Relaxed structures: ScGaN2

Hydrostatic pressure was applied to ScGaN2. The atoms and the lattice relaxed at each pressure.

ScGaN2 (R-3m), at 2.5 GPa, relaxed in r2SCAN (VASP):
{"group": "R-3m", "cell": {"a": 3.107, "c": 14.814}, "sites": [["Ga", "3a", 0, 0, 0], ["N", "6c", 0, 0, 0.2537], ["Sc", "3b", 0, 0, 0.5]]}

ScGaN2 (R-3m), at 2.5 GPa, relaxed in PBEsol (Quantum ESPRESSO):
{"group": "R-3m", "cell": {"a": 3.095, "c": 14.694}, "sites": [["Ga", "3a", 0, 0, 0], ["N", "6c", 0, 0, 0.253], ["Sc", "3b", 0, 0, 0.5]]}

ScGaN2 (R-3m), at 5 GPa, relaxed in r2SCAN (VASP):
{"group": "R-3m", "cell": {"a": 3.097, "c": 14.76}, "sites": [["Ga", "3a", 0, 0, 0], ["N", "6c", 0, 0, 0.2537], ["Sc", "3b", 0, 0, 0.5]]}

ScGaN2 (R-3m), at 5 GPa, relaxed in PBEsol (Quantum ESPRESSO):
{"group": "R-3m", "cell": {"a": 3.084, "c": 14.638}, "sites": [["Ga", "3a", 0, 0, 0], ["N", "6c", 0, 0, 0.2531], ["Sc", "3b", 0, 0, 0.5]]}

ScGaN2 (R-3m), at 7.5 GPa, relaxed in r2SCAN (VASP):
{"group": "R-3m", "cell": {"a": 3.087, "c": 14.709}, "sites": [["Ga", "3a", 0, 0, 0], ["N", "6c", 0, 0, 0.2538], ["Sc", "3b", 0, 0, 0.5]]}

ScGaN2 (R-3m), at 7.5 GPa, relaxed in PBEsol (Quantum ESPRESSO):
{"group": "R-3m", "cell": {"a": 3.074, "c": 14.585}, "sites": [["Ga", "3a", 0, 0, 0], ["N", "6c", 0, 0, 0.2531], ["Sc", "3b", 0, 0, 0.5]]}
